Crystal record: Y2CuAg (Amm2)

Y2CuAg was built from Y2PtAg (Amm2) by replacing Pt by Cu.

r2SCAN: meta-GGA DFT, gave the structure
HSE06: hybrid DFT, relaxed for itself
PBEsol: plane-wave DFT, relaxed for itself
PET-OMat-S: machine-learned potential, relaxed for itself

Computing times, on virtual CPUs of a shared AMD EPYC server
Method | k-points | One run
r2SCAN | 8×11×11 | 88 s on 1 CPU
PBEsol | 8×11×11 | 73 s on 1 CPU
r2SCAN (second run) | 8×11×11 | 47 s on 1 CPU
HSE06 | 7×9×9 | 50 s on 6 CPUs
PET-OMat-S | n/a | under 1 s on 1 CPU
One run is the wall time to compute the 4-atom cell from scratch, at fixed geometry with those k-points, plus any analysis of its bands, orbitals and charges, which differs between methods.

The Fermi velocity is from interpolated bands, which at times puts it 10 to 20% too low. HSE06 tends to make a metal's bands too wide and its moments too large, so a GGA is often nearer to measurement. The density of states is a broadened average over interpolated bands, and can be 20% or more from the value at the Fermi level itself.

Property | Method and value
Formation energy (eV/atom) | r2SCAN gives −0.263, HSE06 gives −0.262, PBEsol gives −0.259, PET-OMat-S gives −0.277
Volume per atom (Å³) | r2SCAN gives 23.20, HSE06 gives 23.62, PBEsol gives 22.34, PET-OMat-S gives 23.28
Bulk modulus (GPa) | PBEsol gives 72, PET-OMat-S gives 63
Density of states at E_F (states/eV per atom) | r2SCAN gives 0.82, HSE06 gives 0.64, PBEsol gives 0.88
Shear modulus (GPa) | PBEsol gives 15, PET-OMat-S gives 13
Debye temperature from elasticity (K) | PBEsol gives 180, PET-OMat-S gives 168
Highest phonon at Γ (cm⁻¹) | r2SCAN gives 164, HSE06 gives 161, PBEsol gives 168, PET-OMat-S gives 155
Mean Fermi velocity (10⁵ m/s) | r2SCAN gives 3.5, HSE06 gives 3.8, PBEsol gives 3.2

It has no band gap in r2SCAN, and the states at the Fermi level are mainly Y d. It has none in HSE06 either.

At 0 K, r2SCAN finds no imaginary vibration at the zone centre.

Orthorhombic, Amm2 (No. 38), with a = 4.637 Å, b = 3.765 Å, c = 10.629 Å
Y 2a (0, 0, 0.9991), 2b (1/2, 0, 0.2791)
Ag 2b (1/2, 0, 0.5638)
Cu 2a (0, 0, 0.7156)